Crystal record: HfZrNi4 (F-43m)

The starting structure is a calculated one from the Alexandria database (agm001182090).

We optimised the atoms and lattice with plane-wave r2SCAN in our DFT code, keeping the symmetry. We then ran the hybrid HSE06 (VASP) on the result. For comparison we relaxed it with PBEsol (our DFT code) and the machine-learned potential MACE-MPA-0.

Computing times, on virtual CPUs of a shared AMD EPYC server
Method | k-points | One run
r2SCAN (our DFT code) | 10×10×10 | 52 s on 1 CPU
r2SCAN (GPAW) | 10×10×10 | not given
PBEsol (our DFT code) | 10×10×10 | 33 s on 1 CPU
r2SCAN (our DFT code, second run) | 10×10×10 | 31 s on 1 CPU
TM (VASP) | 10×10×10 | not given
HSEsol (our DFT code) | 10×10×10 | 60 s on 12 CPUs
HSE06 (VASP) | 10×10×10 | not given
MACE-MPA-0 | n/a | under 1 s on 1 CPU
PBEsol+DMFT (w2dynamics) | 16×16×16 | not given
One run is the wall time to compute the 6-atom cell from scratch, at fixed geometry with those k-points, plus any analysis of its bands, orbitals and charges, which differs between methods. HSE06 (VASP) takes its exact exchange from every second k-point along each axis. DMFT's k-points and times are for primitive cells, which can have fewer atoms, and one run covers its bands and all the iterations of its loop.

The properties listed below are for a state with no moment on Ni. HSE06 tends to make a metal's bands too wide and its moments too large, so a GGA is often nearer to measurement. The density of states is a broadened average over interpolated bands, and can be 20% or more from the value at the Fermi level itself.

Formation energy (eV/atom): r2SCAN gives −0.423, PBEsol gives −0.471, MACE-MPA-0 gives −0.447
Volume per atom (Å³): r2SCAN gives 13.63, PBEsol gives 13.41, MACE-MPA-0 gives 13.94
Bulk modulus (GPa): PBEsol gives 191, MACE-MPA-0 gives 162
Density of states at E_F (states/eV per atom): r2SCAN gives 0.74, HSE06 gives 0.44, PBEsol gives 0.85
Shear modulus (GPa): PBEsol gives 88, MACE-MPA-0 gives 70
Debye temperature from elasticity (K): PBEsol gives 407, MACE-MPA-0 gives 366
Highest phonon at Γ (cm⁻¹): PBEsol gives 351, MACE-MPA-0 gives 307

It has no band gap in r2SCAN. It has none in HSEsol or HSE06 either. Dynamical mean-field theory (PBEsol+DMFT in w2dynamics; U = 8.5 eV and J = 0.93 eV on Ni d) describes the paramagnet at 600 K. Such results depend on U and J. The paramagnet is a Fermi liquid. It has a mass enhancement of 1.2 and no large unscreened d moment.

At 0 K, PBEsol finds no imaginary vibration at the zone centre.

The crystal is cubic, F-43m (No. 216), with a = 6.890 Å. Its sites are Ni 16e (0.125, 0.125, 0.625); Zr 4c (1/4, 1/4, 1/4); Hf 4a (0, 0, 0).